Cubic SrRuSe3 from first principles

SrRuSe3 was modelled from SrHfO3 (Pm-3m) by replacing O by Se, then replacing Hf by Ru.

We optimised the atoms and lattice with plane-wave PBEsol in VASP, keeping the symmetry. We then ran the hybrid HSE06 (VASP) on the result. For comparison we relaxed it with the machine-learned potential PET-OMat-S.

Computing times, on virtual CPUs of a shared server
Method | k-points | One run
PBEsol (VASP) | 7×7×7 | not given
SCAN (GPAW) | 7×7×7 | 3.5 min on 2 CPUs
HSE06 (VASP) | 4×4×4 | not given
PET-OMat-S | n/a | under 1 s on 1 CPU
One run is the wall time to compute the 5-atom cell from scratch, at fixed geometry with those k-points, plus any analysis of its bands, orbitals and charges, which differs between methods.

A machine-learned potential finds that this structure, once disturbed, distorts and gains at least 305 meV per atom. PBEsol: This metal's shear constants change too much with the k-mesh or smearing to give. Bulk SrRuSe3 was computed with parallel spins. At its relaxed geometry under PBEsol, the lower of two antiparallel starts ends about 55 meV per magnetic atom higher, and no other order was tried.

The crystal is cubic (Pm-3m). Its primitive cell in JSON:
{"lattice_angstrom": [[4.924, 0.0, 0.0], [0.0, 4.924, 0.0], [0.0, 0.0, 4.924]], "species": ["Se", "Se", "Se", "Sr", "Ru"], "fractional": [[0.0, 0.5, 0.0], [0.0, 0.0, 0.5], [0.5, 0.0, 0.0], [0.5, 0.5, 0.5], [0.0, 0.0, 0.0]]}

At 0 K, PBEsol finds it unstable, with imaginary vibration at the zone centre (down to 141i cm⁻¹).

Property | PBEsol | HSE06 | PET-OMat-S
Formation energy (eV/atom) | −0.521 | n/a | −0.507
Spin moment per atom (μB) | 0.50 | 0.64 | n/a
Volume per atom (Å³) | 23.88 | n/a | 25.00
Bulk modulus (GPa) | 74 | n/a | n/a

It has no band gap in PBEsol, and the states at the Fermi level are mainly Ru d and Se p. Local-orbital PBE in the program PySCF disagrees on the spin moment per atom, giving 0.00 μB.